Relaxed structures: Zr2MoSi6

One point defect at a time was put into Zr2MoSi6: Si vacancy (next to 3 Mo, 5 Si and 2 Zr); Mo-on-Si antisite (next to 1 Mo, 5 Si and 4 Zr); Zr vacancy. The perfect cell has 36 atoms. Its lattice was held, and the atoms relaxed.

Zr2MoSi6 (C222), relaxed in PBEsol:
{"group": "C222", "cell": {"a": 4.823, "b": 8.459, "c": 6.679}, "sites": [["Mo", "2b", 0, 0.5, 0], ["Si", "4g", 0, 0.1637, 0], ["Si", "8l", 0.2373, 0.077, 0.6761], ["Zr", "4k", 0.25, 0.25, 0.3356]]}

A neutral Si vacancy (next to 3 Mo, 5 Si and 2 Zr) in Zr2MoSi6 (C222), 36-atom cell, relaxed in r2SCAN:
35
Lattice="-4.8498 0 -6.6964 4.8498 0 -6.6964 -4.8498 -8.5362 0" pbc="T T T"
Si -3.558 -3.648 -11.287
Si -5.941 -7.848 -11.217
Zr -3.536 -6.378 -11.24
Si -1.173 -4.83 -11.185
Zr -1.23 -2.086 -11.162
Si 1.141 -0.651 -11.222
Zr -1.245 -6.424 -8.965
Zr -3.639 -2.155 -8.961
Si -3.759 -7.848 -8.872
Si -3.591 -4.94 -8.871
Si -1.282 -3.631 -8.915
Zr 1.23 -2.086 -8.927
Si -1.141 -0.651 -8.867
Zr -6.164 -6.378 -8.849
Mo -2.425 -8.516 -6.696
Si 0.085 -7.077 -6.75
Si -2.425 -5.66 -6.696
Mo -4.774 -4.232 -6.672
Mo -0.076 -4.232 -6.721
Si 2.425 -2.991 -6.696
Si -2.425 -2.917 -6.696
Si -4.842 -1.403 -6.7
Si -0.008 -1.403 -6.693
Mo -2.425 -0.143 -6.696
Si -4.934 -7.077 -6.643
Si -5.986 -7.921 -4.556
Si -1.259 -4.94 -4.522
Si -3.568 -3.631 -4.478
Si 1.133 -0.657 -4.547
Zr -3.605 -6.424 -4.428
Zr -1.211 -2.155 -4.432
Si -3.676 -4.83 -2.208
Si -3.714 -7.921 -2.14
Si -1.292 -3.648 -2.106
Si -1.133 -0.657 -2.149

A neutral Si vacancy (next to 3 Mo, 5 Si and 2 Zr) in Zr2MoSi6 (C222), 36-atom cell, relaxed in PBEsol:
35
Lattice="-4.8232 0 -6.6787 4.8232 0 -6.6787 -4.8232 -8.4587 0" pbc="T T T"
Si -5.919 -7.768 -11.181
Zr -3.519 -6.316 -11.216
Si -3.557 -3.599 -11.24
Si 1.148 -0.65 -11.187
Zr -1.219 -2.075 -11.132
Si -3.727 -7.768 -8.855
Zr -1.241 -6.364 -8.945
Si -3.581 -4.902 -8.86
Si -1.267 -3.588 -8.891
Zr -3.618 -2.133 -8.936
Zr 1.219 -2.075 -8.904
Zr -6.127 -6.316 -8.82
Si -1.148 -0.65 -8.849
Mo -2.412 -8.438 -6.679
Si 0.082 -7.002 -6.737
Si -2.412 -5.62 -6.679
Mo -4.75 -4.195 -6.659
Mo -0.073 -4.195 -6.698
Si 2.412 -2.974 -6.679
Si -2.412 -2.88 -6.679
Si -4.82 -1.394 -6.683
Si -0.003 -1.394 -6.675
Mo -2.412 -0.132 -6.679
Si -4.906 -7.002 -6.621
Si -5.961 -7.839 -4.537
Si -1.242 -4.902 -4.498
Si -5.987 -4.813 -4.492
Si -3.556 -3.588 -4.466
Si 1.145 -0.661 -4.529
Zr -3.582 -6.364 -4.412
Zr -1.205 -2.133 -4.422
Si -3.659 -4.813 -2.187
Si -3.685 -7.839 -2.142
Si -1.266 -3.599 -2.117
Si -1.145 -0.661 -2.149

A neutral Mo-on-Si antisite (next to 1 Mo, 5 Si and 4 Zr) in Zr2MoSi6 (C222), 36-atom cell, relaxed in r2SCAN:
36
Lattice="-4.8498 0 -6.6964 4.8498 0 -6.6964 -4.8498 -8.5362 0" pbc="T T T"
Si -5.96 -7.91 -11.172
Zr -3.662 -6.371 -11.214
Si -1.304 -4.878 -11.247
Si -3.581 -3.618 -11.221
Si 1.123 -0.602 -11.219
Zr -1.225 -2.126 -11.142
Zr -1.156 -6.372 -8.959
Zr 1.215 -2.148 -8.965
Zr -6.065 -6.397 -8.933
Si -1.31 -3.606 -8.864
Zr -3.663 -2.142 -8.941
Si -1.114 -0.615 -8.87
Mo -3.505 -7.859 -8.845
Si -3.577 -5.001 -8.847
Si -0.006 -7.235 -6.703
Si -4.854 -7.127 -6.69
Si -2.445 -5.689 -6.698
Si -7.273 -5.637 -6.711
Mo -4.859 -4.261 -6.698
Mo -0.008 -4.258 -6.701
Si -2.431 -2.88 -6.706
Si 2.415 -2.879 -6.69
Si -4.855 -1.382 -6.687
Si 0 -1.385 -6.71
Mo -2.442 -0.014 -6.717
Mo 2.46 -0.059 -6.594
Si -6.047 -7.896 -4.567
Si -3.57 -3.627 -4.559
Si -1.289 -4.886 -4.526
Zr -1.233 -2.12 -4.463
Si 1.129 -0.654 -4.506
Zr -3.651 -6.41 -4.437
Si -3.703 -7.924 -2.181
Si -3.564 -4.899 -2.17
Si -1.274 -3.614 -2.179
Si -1.165 -0.633 -2.133

A neutral Mo-on-Si antisite (next to 1 Mo, 5 Si and 4 Zr) in Zr2MoSi6 (C222), 36-atom cell, relaxed in PBEsol:
36
Lattice="-4.8232 0 -6.6787 4.8232 0 -6.6787 -4.8232 -8.4587 0" pbc="T T T"
Zr -3.64 -6.316 -11.18
Si -1.283 -4.846 -11.213
Si -3.571 -3.576 -11.183
Si 1.126 -0.612 -11.192
Si -5.947 -7.82 -11.147
Zr -1.22 -2.106 -11.112
Zr -6.028 -6.342 -8.907
Zr -1.162 -6.32 -8.936
Zr -3.636 -2.118 -8.916
Zr 1.211 -2.128 -8.942
Mo -3.499 -7.79 -8.838
Si -3.568 -4.951 -8.833
Si -1.285 -3.565 -8.843
Si -1.123 -0.623 -8.848
Si -4.815 -7.064 -6.677
Si -0.007 -7.14 -6.688
Si -7.231 -5.602 -6.691
Si -2.427 -5.642 -6.679
Mo -4.83 -4.222 -6.68
Mo -0.004 -4.224 -6.68
Si -2.415 -2.846 -6.687
Si 2.404 -2.846 -6.673
Si -4.829 -1.383 -6.668
Si 0.002 -1.386 -6.689
Mo -2.425 -0.012 -6.699
Mo 2.438 -0.049 -6.582
Si -6.02 -7.812 -4.55
Si -1.271 -4.855 -4.51
Si -3.564 -3.583 -4.541
Si 1.131 -0.653 -4.488
Zr -3.63 -6.349 -4.426
Zr -1.227 -2.1 -4.447
Si -3.673 -7.835 -2.175
Si -3.554 -4.869 -2.166
Si -1.253 -3.571 -2.174
Si -1.169 -0.64 -2.13

A neutral Zr vacancy in Zr2MoSi6 (C222), 36-atom cell, relaxed in r2SCAN:
{"group": "C2", "cell": {"a": 9.7, "b": 13.393, "c": 9.818, "beta": 119.6}, "sites": [["Mo", "4c", 0.0021, 0.7497, 0.2519], ["Mo", "4c", 0.0027, 0.2523, 0.252], ["Si", "4c", 0.0891, 0.9127, 0.6672], ["Si", "4c", 0.0945, 0.9127, 0.1776], ["Si", "4c", 0.0952, 0.4121, 0.175], ["Si", "4c", 0.0956, 0.4102, 0.6732], ["Si", "4c", 0.1516, 0.2422, 0.5763], ["Si", "4c", 0.1627, 0.089, 0.8093], ["Si", "4c", 0.1689, 0.7509, 0.0859], ["Si", "4c", 0.169, 0.7496, 0.5886], ["Si", "4c", 0.1699, 0.5886, 0.8255], ["Si", "4c", 0.1712, 0.0895, 0.3232], ["Si", "4c", 0.1721, 0.2505, 0.0901], ["Si", "4c", 0.1752, 0.5891, 0.3283], ["Zr", "2a", 0, 0.0829, 0], ["Zr", "2a", 0, 0.5831, 0], ["Zr", "2b", 0, 0.5819, 0.5], ["Zr", "4c", 0.2469, 0.9194, 0.9964], ["Zr", "4c", 0.2488, 0.4164, 0.499]]}

A neutral Zr vacancy in Zr2MoSi6 (C222), 36-atom cell, relaxed in PBEsol:
{"group": "C2", "cell": {"a": 9.646, "b": 13.357, "c": 9.737, "beta": 119.69}, "sites": [["Mo", "4c", 0.0024, 0.2523, 0.251], ["Mo", "4c", 0.0031, 0.7495, 0.2526], ["Si", "4c", 0.0834, 0.9161, 0.6614], ["Si", "4c", 0.0933, 0.4126, 0.1739], ["Si", "4c", 0.0935, 0.9127, 0.1766], ["Si", "4c", 0.0948, 0.4106, 0.6739], ["Si", "4c", 0.1525, 0.2421, 0.5762], ["Si", "4c", 0.1623, 0.0889, 0.8126], ["Si", "4c", 0.1684, 0.7497, 0.588], ["Si", "4c", 0.1687, 0.7509, 0.0851], ["Si", "4c", 0.1691, 0.0884, 0.3262], ["Si", "4c", 0.1695, 0.5881, 0.8265], ["Si", "4c", 0.1709, 0.2506, 0.0884], ["Si", "4c", 0.1736, 0.5876, 0.3295], ["Zr", "2a", 0, 0.0828, 0], ["Zr", "2a", 0, 0.5832, 0], ["Zr", "2b", 0, 0.5817, 0.5], ["Zr", "4c", 0.2458, 0.9195, 0.9949], ["Zr", "4c", 0.2468, 0.4155, 0.4991]]}
